Relaxed structures: NiPt

One point defect at a time was put into NiPt: Ni vacancy (next to 4 Ni and 8 Pt); Pt vacancy (next to 8 Ni and 4 Pt). The perfect cell has 32 atoms. Its lattice was held, and the atoms relaxed.

A neutral Ni vacancy (next to 4 Ni and 8 Pt) in NiPt (C2/m), 32-atom cell, spin-polarized, relaxed in r2SCAN:
31
Lattice="0 -7.5512 0 7.5512 0 0 1.8878 -1.8878 7.3755" pbc="T T T"
Pt 7.553 -5.648 0.028
Pt 1.873 -3.778 0.028
Pt 5.676 -3.774 0.017
Pt 7.55 -1.901 0.017
Ni 3.777 -7.552 1.973
Ni 7.551 -7.553 1.965
Pt 1.885 -5.66 1.993
Pt 5.654 -5.672 2.004
Ni 3.777 -3.775 1.965
Pt 1.897 -1.879 2.004
Pt 5.667 -1.891 1.978
Ni 5.686 -7.561 3.691
Ni 1.868 -7.546 3.695
Ni 7.553 -5.674 3.671
Ni 3.77 -5.644 3.695
Ni 1.898 -3.778 3.671
Ni 5.654 -3.769 3.667
Ni 3.785 -1.91 3.691
Ni 7.545 -1.878 3.667
Pt 7.552 -3.776 5.336
Pt 3.775 -7.55 5.356
Pt 7.559 -7.545 5.403
Ni 1.885 -5.66 5.424
Ni 5.667 -5.659 5.413
Pt 3.769 -3.783 5.403
Ni 1.884 -1.891 5.413
Ni 5.666 -1.89 5.409
Pt 3.769 -9.435 7.37
Pt 5.66 -7.544 7.37
Pt 5.664 -3.782 7.361
Pt 7.557 -1.888 7.361

A neutral Ni vacancy (next to 4 Ni and 8 Pt) in NiPt (C2/m), 32-atom cell, spin-polarized, relaxed in PBEsol (doubtful: it relaxed to a cell whose proportions differ from the given one's by over 8%):
31
Lattice="0 -7.4951 0 7.4951 0 0 1.8738 -1.8738 7.3365" pbc="T T T"
Pt 7.497 -5.606 0.026
Pt 1.859 -3.749 0.026
Pt 5.636 -3.75 0.018
Pt 7.497 -1.888 0.018
Ni 3.749 -7.496 1.961
Ni 7.494 -7.496 1.953
Pt 1.871 -5.618 1.983
Pt 5.625 -5.618 1.979
Ni 3.748 -3.747 1.953
Pt 1.871 -1.877 1.979
Pt 5.624 -1.877 1.966
Ni 5.632 -3.743 3.65
Ni 7.49 -1.885 3.65
Ni 1.866 -7.497 3.67
Ni 5.629 -7.5 3.669
Ni 3.75 -5.614 3.67
Ni 7.493 -5.612 3.652
Ni 1.864 -3.746 3.652
Ni 3.753 -1.881 3.669
Pt 7.499 -3.751 5.349
Pt 3.743 -7.491 5.359
Pt 7.5 -7.49 5.364
Ni 1.87 -5.618 5.394
Ni 5.625 -5.618 5.369
Pt 3.743 -3.752 5.364
Ni 1.87 -1.877 5.369
Ni 5.625 -1.877 5.385
Pt 3.74 -9.367 7.335
Pt 5.619 -7.487 7.335
Pt 5.619 -3.755 7.328
Pt 7.503 -1.871 7.328

A neutral Pt vacancy (next to 8 Ni and 4 Pt) in NiPt (C2/m), 32-atom cell, spin-polarized, relaxed in r2SCAN:
31
Lattice="0 -7.5512 0 7.5512 0 0 1.8878 -1.8878 7.3755" pbc="T T T"
Pt 3.79 -5.665 0.014
Pt 7.541 -5.669 0.01
Pt 1.893 -3.765 0.01
Pt 1.89 -0.014 0.014
Ni 3.777 -7.553 1.948
Ni 7.55 -7.554 1.947
Ni 3.778 -3.774 1.947
Pt 1.874 -5.65 2.018
Pt 5.683 -5.644 2.007
Ni 7.552 -3.776 1.993
Pt 1.868 -1.907 2.007
Pt 5.674 -1.898 1.964
Ni 1.908 -7.552 3.689
Ni 5.645 -7.546 3.663
Ni 3.776 -5.684 3.689
Ni 5.747 -3.768 3.743
Ni 7.544 -1.972 3.743
Ni 3.771 -1.87 3.663
Ni 7.555 -5.567 3.774
Ni 1.791 -3.779 3.774
Pt 7.549 -7.552 5.338
Pt 3.777 -3.773 5.338
Pt 3.782 -7.558 5.401
Ni 1.892 -5.668 5.448
Ni 5.659 -5.667 5.428
Ni 1.891 -1.883 5.428
Ni 5.66 -1.884 5.428
Pt 7.553 -5.633 7.301
Pt 5.697 -3.774 7.3
Pt 9.408 -3.778 7.301
Pt 7.549 -1.921 7.3

A neutral Pt vacancy (next to 8 Ni and 4 Pt) in NiPt (C2/m), 32-atom cell, spin-polarized, relaxed in PBEsol (doubtful: it relaxed to a cell whose proportions differ from the given one's by over 8%):
31
Lattice="0 -7.4951 0 7.4951 0 0 1.8738 -1.8738 7.3365" pbc="T T T"
Pt 3.761 -5.623 0.013
Pt 7.482 -5.624 0.006
Pt 1.877 -3.735 0.006
Pt 1.876 -0.014 0.013
Ni 3.754 -7.501 1.934
Ni 7.489 -7.501 1.949
Ni 3.753 -3.741 1.949
Pt 1.859 -5.606 1.991
Pt 5.637 -5.606 1.996
Ni 7.491 -3.743 1.952
Pt 1.859 -1.889 1.996
Pt 5.634 -1.886 1.953
Ni 1.874 -7.488 3.67
Ni 5.621 -7.494 3.655
Ni 3.74 -5.621 3.67
Ni 7.5 -5.54 3.743
Ni 1.792 -3.752 3.743
Ni 5.699 -3.746 3.722
Ni 7.494 -1.951 3.722
Ni 3.746 -1.874 3.655
Pt 7.491 -7.499 5.339
Pt 3.752 -3.744 5.339
Pt 3.751 -7.499 5.364
Ni 1.872 -5.62 5.411
Ni 5.625 -5.617 5.395
Ni 1.87 -1.877 5.395
Ni 5.625 -1.878 5.387
Pt 7.494 -5.589 7.265
Pt 5.655 -3.747 7.268
Pt 9.336 -3.746 7.265
Pt 7.494 -1.908 7.268
